Li4ZrTiSi2O10 (P4mm)

Li4ZrTiSi2O10 was derived from Li2TiSiO5 (P4/nmm) by replacing 50% of the Ti by Zr in an ordered pattern.

We optimised the atoms and lattice with plane-wave PBEsol in VASP, keeping the symmetry. We then ran the hybrid HSE06 (VASP) on the result. For comparison we relaxed it with the machine-learned potential MACE-MPA-0.

Computing times, on virtual CPUs of a shared server
Method | k-points | One run
PBEsol (VASP) | 4×4×5 | 2.9 min on 1 CPU
revTPSS (VASP) | 4×4×5 | 8.6 min on 2 CPUs
HSE06 (VASP) | 2×2×3 | 8 min on 2 CPUs
MACE-MPA-0 | n/a | 1.1 s on 1 CPU
One run is the wall time to compute the 18-atom cell from scratch, at fixed geometry with those k-points, plus any analysis of its bands, orbitals and charges, which differs between methods.

The crystal is tetragonal (P4mm). Its primitive cell in POSCAR format:
Li4ZrTiSi2O10
1.0
6.5971 0 0
0 6.5971 0
0 0 4.344
Li O Si Zr Ti
4 10 2 1 1
Direct
0.751 0.251 0.4958
0.249 0.749 0.4958
0.249 0.251 0.4958
0.751 0.749 0.4958
0.5 0 0.3394
0 0.5 0.707
0.5 0.3027 0.7769
0.5 0.6973 0.7769
0.7073 0.5 0.2149
0 0.7927 0.2149
0 0.2073 0.2149
0.2927 0.5 0.2149
0.8027 0 0.7769
0.1973 0 0.7769
0.5 0.5 0.0024
0 0 0.0024
0.5 0 0.8979
0 0.5 0.1004

Li has 4 O at 2.07 to 2.09 Å; Zr has 6 O at 1.92 to 2.43 Å; Ti has 5 O at 1.71 to 1.99 Å.

Band gap (eV): PBEsol gives 3.26, HSE06 gives 5.09
Formation energy (eV/atom): PBEsol gives −2.836, MACE-MPA-0 gives −2.876
Volume per atom (Å³): PBEsol gives 10.50, MACE-MPA-0 gives 10.92
Harmonic-mean electron mass (m_e): PBEsol gives 1.853
Harmonic-mean hole mass (m_e): PBEsol gives 1.52

In PBEsol the gap is indirect; the valence edge is mainly O p; the conduction edge is mainly Ti d.

At 0 K, MACE-MPA-0 finds it unstable, with imaginary vibration at the zone centre (down to 117i cm⁻¹). Its PBEsol energy of mixing from Li2TiSiO5 and Li2ZrSiO5 in the P4/nmm structure is +9 meV/atom.